Hexagonal CaCdOS from first principles

CaCdOS was built from CaZnOS (P63mc) by replacing Zn by Cd.

VASP relaxed the cell in PBEsol, with PBE PAW potentials (O, S, Ca_sv, Cd), a 520 eV cutoff, Gaussian smearing of 0.1 eV. That geometry also served for the hybrid HSE06 (VASP). A copy was also relaxed with the machine-learned potential MACE-MPA-0 and r2SCAN (GPAW).

Computing times, on virtual CPUs of a shared Intel Xeon server
Method | k-points | One run
PBEsol (VASP) | 11×11×3 | not given
r2SCAN (GPAW) | 11×11×3 | 3.6 min on 8 CPUs
HSE06 (VASP) | 6×6×2 | not given
DD-RSH-CAM (VASP) | 6×6×2 | not given
RPA@r2SCAN (VASP) | n/a | not given
MACE-MPA-0 | n/a | under 1 s on 1 CPU
One run is the wall time to compute the 8-atom cell from scratch, at fixed geometry with those k-points, plus any analysis of its bands, orbitals and charges, which differs between methods. One run of DD-RSH-CAM (VASP) leaves out the run for its permittivity. The RPA's time for a cell covers about twenty starts of its program, on the primitive cell and several k-meshes, which count as one run.

The formation energy's elemental references include the S8 molecule.

The crystal is hexagonal, P63mc (No. 186), with a = 3.820 Å, c = 12.149 Å. Its sites are O 2a (0, 0, 0.0517); S 2b (1/3, 2/3, 0.3278); Ca 2b (2/3, 1/3, 0.4941); Cd 2a (0, 0, 0.2267). Ca has 3 O at 2.31 Å; Cd has 1 O at 2.13 and 3 S at 2.52 Å.

At 0 K, PBEsol finds no imaginary vibration at the zone centre. The RPA's numerical error is about 5 meV per atom in a crystal with a clear gap and 15 in one without, or at times three times that, so it doesn't resolve smaller differences. In RPA@r2SCAN (VASP), at the PBEsol geometry and so with some strain energy, this crystal's formation energy from the elements is −1.940 eV/atom.

Property | PBEsol | HSE06 | MACE-MPA-0 | r2SCAN
Band gap (eV) | 1.69 | 2.90 | n/a | 2.21
Formation energy (eV/atom) | −1.740 | n/a | −1.777 | −1.906
Volume per atom (Å³) | 19.19 | n/a | 20.05 | 19.60
Bulk modulus (GPa) | 71 | n/a | 68 | n/a
Harmonic-mean electron mass (m_e) | 0.248 | n/a | n/a | 0.287
Harmonic-mean hole mass (m_e) | 0.50 | n/a | n/a | 0.57
Shear modulus (GPa) | 29 | n/a | 30 | n/a
Debye temperature from elasticity (K) | 323 | n/a | 330 | n/a
Highest TO phonon at Γ (cm⁻¹) | 539 | n/a | 531 | n/a

In PBEsol the gap is direct; the valence edge is mainly S p.